Relaxed structures: InGa5BAs7

The amount of Be in InGa5BAs7 was varied, by putting it in place of one Ga atom (site 3 of 5) in cells of 56 and 14 atoms. In each cell the atoms and the lattice relaxed.

InGa5BAs7 (R3m), relaxed in GAM (VASP):
{"group": "R3m", "cell": {"a": 4.075, "c": 70.221}, "sites": [["As", "3a", 0, 0, 0.1092], ["As", "3a", 0, 0, 0.2502], ["As", "3a", 0, 0, 0.3943], ["As", "3a", 0, 0, 0.5294], ["As", "3a", 0, 0, 0.6795], ["As", "3a", 0, 0, 0.8241], ["As", "3a", 0, 0, 0.9647], ["B", "3a", 0, 0, 0.8536], ["Ga", "3a", 0, 0, 0.0006], ["Ga", "3a", 0, 0, 0.1451], ["Ga", "3a", 0, 0, 0.2858], ["Ga", "3a", 0, 0, 0.4302], ["Ga", "3a", 0, 0, 0.7154], ["In", "3a", 0, 0, 0.5679]]}

InGa5BAs7 (R3m), relaxed in HSE06 (our DFT code):
{"group": "R3m", "cell": {"a": 3.976, "c": 68.604}, "sites": [["As", "3a", 0, 0, 0.1089], ["As", "3a", 0, 0, 0.2506], ["As", "3a", 0, 0, 0.3943], ["As", "3a", 0, 0, 0.5296], ["As", "3a", 0, 0, 0.6796], ["As", "3a", 0, 0, 0.8236], ["As", "3a", 0, 0, 0.9649], ["B", "3a", 0, 0, 0.8536], ["Ga", "3a", 0, 0, 0.0007], ["Ga", "3a", 0, 0, 0.1447], ["Ga", "3a", 0, 0, 0.2861], ["Ga", "3a", 0, 0, 0.43], ["Ga", "3a", 0, 0, 0.7154], ["In", "3a", 0, 0, 0.5681]]}

Be substituting for Ga (site 3 of 5) in InGa5BAs7 (R3m), 5% Be, relaxed in r2SCAN (our DFT code):
{"group": "R3m", "cell": {"a": 7.895, "c": 68.508}, "sites": [["As", "3a", 0, 0, 0.0349], ["As", "3a", 0, 0, 0.177], ["As", "3a", 0, 0, 0.3197], ["As", "3a", 0, 0, 0.4717], ["As", "3a", 0, 0, 0.6055], ["As", "3a", 0, 0, 0.7491], ["As", "3a", 0, 0, 0.8885], ["As", "9b", 0.0003, 0.5002, 0.0347], ["As", "9b", 0.0008, 0.5004, 0.8909], ["As", "9b", 0.0013, 0.5007, 0.6051], ["As", "9b", 0.1667, 0.3334, 0.8045], ["As", "9b", 0.1668, 0.3336, 0.6534], ["As", "9b", 0.1673, 0.3346, 0.0826], ["As", "9b", 0.1756, 0.3512, 0.5108], ["B", "3a", 0, 0, 0.147], ["B", "9b", 0.1669, 0.3339, 0.4808], ["Be", "3a", 0, 0, 0.8553], ["Ga", "3a", 0, 0, 0.2838], ["Ga", "3a", 0, 0, 0.5697], ["Ga", "3a", 0, 0, 0.7136], ["Ga", "3a", 0, 0, 0.9991], ["Ga", "9b", 0.0006, 0.5003, 0.9989], ["Ga", "9b", 0.0073, 0.5036, 0.5693], ["Ga", "9b", 0.1669, 0.3338, 0.0471], ["Ga", "9b", 0.167, 0.334, 0.6176], ["Ga", "9b", 0.1696, 0.3393, 0.1886], ["In", "3a", 0, 0, 0.4334], ["In", "9b", 0.1667, 0.3334, 0.7662]]}

Be substituting for Ga (site 3 of 5) in InGa5BAs7 (R3m), 5% Be, relaxed in PBEsol (our DFT code):
{"group": "R3m", "cell": {"a": 7.87, "c": 68.366}, "sites": [["As", "3a", 0, 0, 0.1119], ["As", "3a", 0, 0, 0.2507], ["As", "3a", 0, 0, 0.3946], ["As", "3a", 0, 0, 0.5281], ["As", "3a", 0, 0, 0.6803], ["As", "3a", 0, 0, 0.8231], ["As", "3a", 0, 0, 0.965], ["As", "9b", 0.0003, 0.5002, 0.6799], ["As", "9b", 0.0015, 0.5008, 0.2505], ["As", "9b", 0.0194, 0.5097, 0.8227], ["As", "9b", 0.1667, 0.3334, 0.862], ["As", "9b", 0.1668, 0.3336, 0.2986], ["As", "9b", 0.1671, 0.3343, 0.4425], ["As", "9b", 0.1674, 0.3349, 0.7283], ["B", "3a", 0, 0, 0.8531], ["B", "9b", 0.0007, 0.5004, 0.8527], ["Be", "3a", 0, 0, 0.1449], ["Ga", "3a", 0, 0, 0.0008], ["Ga", "3a", 0, 0, 0.2862], ["Ga", "3a", 0, 0, 0.4303], ["Ga", "3a", 0, 0, 0.7163], ["Ga", "9b", 0.0006, 0.5003, 0.286], ["Ga", "9b", 0.0006, 0.5003, 0.7157], ["Ga", "9b", 0.0064, 0.5032, 0.1449], ["Ga", "9b", 0.167, 0.3341, 0.3344], ["Ga", "9b", 0.1706, 0.3413, 0.7642], ["In", "3a", 0, 0, 0.5664], ["In", "9b", 0.0003, 0.5001, 0.5669]]}

Be substituting for Ga (site 3 of 5) in InGa5BAs7 (R3m), 5% Be, relaxed in GAM (VASP):
{"group": "R3m", "cell": {"a": 8.102, "c": 70.142}, "sites": [["As", "3a", 0, 0, 0.0352], ["As", "3a", 0, 0, 0.1764], ["As", "3a", 0, 0, 0.3198], ["As", "3a", 0, 0, 0.4718], ["As", "3a", 0, 0, 0.6054], ["As", "3a", 0, 0, 0.7498], ["As", "3a", 0, 0, 0.8881], ["As", "9b", 0.0002, 0.5001, 0.0351], ["As", "9b", 0.0003, 0.5002, 0.4712], ["As", "9b", 0.0008, 0.5004, 0.8906], ["As", "9b", 0.0017, 0.5009, 0.605], ["As", "9b", 0.1668, 0.3336, 0.6536], ["As", "9b", 0.1672, 0.3344, 0.0833], ["As", "9b", 0.176, 0.3521, 0.5102], ["B", "3a", 0, 0, 0.1469], ["B", "9b", 0.1674, 0.3347, 0.4808], ["Be", "3a", 0, 0, 0.8549], ["Ga", "3a", 0, 0, 0.2836], ["Ga", "3a", 0, 0, 0.5694], ["Ga", "3a", 0, 0, 0.7141], ["Ga", "3a", 0, 0, 0.9992], ["Ga", "9b", 0.0008, 0.5004, 0.999], ["Ga", "9b", 0.0074, 0.5037, 0.569], ["Ga", "9b", 0.1669, 0.3337, 0.6176], ["Ga", "9b", 0.1669, 0.3338, 0.0475], ["Ga", "9b", 0.1694, 0.3388, 0.1882], ["In", "3a", 0, 0, 0.4334], ["In", "9b", 0.1667, 0.3334, 0.7662]]}

Be substituting for Ga (site 3 of 5) in InGa5BAs7 (R3m), 5% Be, relaxed in HSE06 (our DFT code):
{"group": "R3m", "cell": {"a": 7.899, "c": 68.704}, "sites": [["As", "3a", 0, 0, 0.1117], ["As", "3a", 0, 0, 0.2507], ["As", "3a", 0, 0, 0.3946], ["As", "3a", 0, 0, 0.5283], ["As", "3a", 0, 0, 0.6803], ["As", "3a", 0, 0, 0.8232], ["As", "3a", 0, 0, 0.965], ["As", "9b", 0.0003, 0.5002, 0.6799], ["As", "9b", 0.0014, 0.5007, 0.2505], ["As", "9b", 0.0188, 0.5094, 0.8227], ["As", "9b", 0.1667, 0.3335, 0.8622], ["As", "9b", 0.1668, 0.3337, 0.2985], ["As", "9b", 0.1671, 0.3341, 0.4425], ["As", "9b", 0.1674, 0.3348, 0.7283], ["B", "3a", 0, 0, 0.853], ["B", "9b", 0.0009, 0.5004, 0.8525], ["Be", "3a", 0, 0, 0.1448], ["Ga", "3a", 0, 0, 0.0009], ["Ga", "3a", 0, 0, 0.2862], ["Ga", "3a", 0, 0, 0.4304], ["Ga", "3a", 0, 0, 0.7163], ["Ga", "9b", 0.0005, 0.5003, 0.2861], ["Ga", "9b", 0.0006, 0.5003, 0.7157], ["Ga", "9b", 0.0061, 0.5031, 0.1448], ["Ga", "9b", 0.167, 0.334, 0.3344], ["Ga", "9b", 0.1705, 0.3409, 0.7642], ["In", "3a", 0, 0, 0.5664], ["In", "9b", 0.0001, 0.5001, 0.567]]}

Be substituting for Ga (site 3 of 5) in InGa5BAs7 (R3m), 20% Be, relaxed in r2SCAN (our DFT code):
14
Lattice="-1.9497 3.3771 0 1.9497 3.3771 0 1.9497 -1.1257 -22.7962" pbc="T T T"
Ga 0 2.251 -22.701
As 1.95 3.377 -21.839
Ga 1.95 3.377 -19.379
As 1.95 1.126 -18.516
Ga 1.95 1.126 -16.053
As 0 2.251 -15.15
Be 0 2.251 -12.921
As 1.95 3.377 -12.223
B 1.95 3.377 -10.19
As 0 4.503 -9.528
In 0 4.503 -6.913
As 0 2.251 -5.663
Ga 0 2.251 -3.234
As 1.95 3.377 -2.361

Be substituting for Ga (site 3 of 5) in InGa5BAs7 (R3m), 20% Be, relaxed in PBEsol (our DFT code):
14
Lattice="-1.9412 3.3622 0 1.9412 3.3622 0 1.9412 -1.1207 -22.7371" pbc="T T T"
Ga 0 2.241 -22.646
As 1.941 3.362 -21.773
Ga 1.941 3.362 -19.32
As 1.941 1.121 -18.446
Ga 1.941 1.121 -15.99
As 0 2.241 -15.073
Be 0 2.241 -12.852
As 1.941 3.362 -12.207
B 1.941 3.362 -10.168
As 0 4.483 -9.539
In 0 4.483 -6.929
As 0 2.241 -5.668
Ga 0 2.241 -3.242
As 1.941 3.362 -2.36

Be substituting for Ga (site 3 of 5) in InGa5BAs7 (R3m), 20% Be, relaxed in GAM (VASP):
14
Lattice="-1.9998 3.4638 0 1.9998 3.4638 0 1.9998 -1.1546 -23.33" pbc="T T T"
Ga 0 2.309 -23.24
As 2 3.464 -22.356
Ga 2 3.464 -19.823
As 2 1.155 -18.938
Ga 2 1.155 -16.402
As 0 2.309 -15.474
Be 0 2.309 -13.208
As 2 3.464 -12.473
B 2 3.464 -10.434
As 0 4.618 -9.767
In 0 4.618 -7.082
As 0 2.309 -5.838
Ga 0 2.309 -3.332
As 2 3.464 -2.44

Be substituting for Ga (site 3 of 5) in InGa5BAs7 (R3m), 20% Be, relaxed in HSE06 (our DFT code):
14
Lattice="-1.9482 3.3743 0 1.9482 3.3743 0 1.9482 -1.1248 -22.8884" pbc="T T T"
Ga 0 2.25 -22.801
As 1.948 3.374 -21.93
Ga 1.948 3.374 -19.466
As 1.948 1.125 -18.585
Ga 1.948 1.125 -16.12
As 0 2.25 -15.187
Be 0 2.25 -12.956
As 1.948 3.374 -12.255
B 1.948 3.374 -10.227
As 0 4.499 -9.573
In 0 4.499 -6.96
As 0 2.25 -5.694
Ga 0 2.25 -3.255
As 1.948 3.374 -2.376
